TiBiCo2O6 (R3)

This crystal was derived from TiBiFe2O6 (R3; itself made from BiFeO3 by substitution) by replacing Fe by Co.

Method
We optimised the atoms and lattice with plane-wave PBEsol in VASP, keeping the symmetry. We then ran r2SCAN (VASP) on the result. For comparison we relaxed it with the machine-learned potential PET-OMat-S.

Computing times, on virtual CPUs of a shared server
Method | k-points | One run
PBEsol (VASP) | 8×8×8 | 3.5 min on 8 CPUs
r2SCAN (VASP) | 8×8×8 | 10 min on 16 CPUs
PET-OMat-S | n/a | under 1 s on 1 CPU
One run is the wall time to compute the 10-atom cell from scratch, at fixed geometry with those k-points, plus any analysis of its bands, orbitals and charges, which differs between methods.

Spin-orbit coupling is left out of the properties listed below, though the crystal holds Bi. Bulk TiBiCo2O6 was computed with one antiparallel order, which can lower its symmetry. At its relaxed geometry under PBEsol, the parallel order ends within 15 meV per magnetic atom, so the true order is left open.

Properties
Property | Method and value
Band gap (eV) | PBEsol gives 0.08, r2SCAN gives 0.00
Formation energy (eV/atom) | PBEsol gives −1.624
Spin moment per atom (μB) | PBEsol gives 0.30, r2SCAN gives 0.04
Volume per atom (Å³) | PBEsol gives 10.64, PET-OMat-S gives 11.33
Bulk modulus (GPa) | PET-OMat-S gives 139

The PBEsol gap is so narrow that the bands may be crossed or inverted.

Stability
At 0 K, PET-OMat-S finds no imaginary vibration in a supercell of 80 atoms.

Structure
data_TiBiCo2O6
_symmetry_space_group_name_H-M 'R3'
_symmetry_Int_Tables_number 146
_cell_length_a 5.136
_cell_length_b 5.136
_cell_length_c 13.972
_cell_angle_alpha 90
_cell_angle_beta 90
_cell_angle_gamma 120
loop_
_atom_site_label
_atom_site_fract_x
_atom_site_fract_y
_atom_site_fract_z
O1 0.3479 0.2535 0.2209
O2 0.0168 0.3602 0.0398
Ti1 0 0 0.986
Co1 0 0 0.7771
Co2 0 0 0.2936
Bi1 0 0 0.5072

Ti has 6 O at 1.96 to 2.02 Å; Co has 6 O at 1.90 to 2.14 Å; Bi has 6 O at 2.26 to 2.46 Å.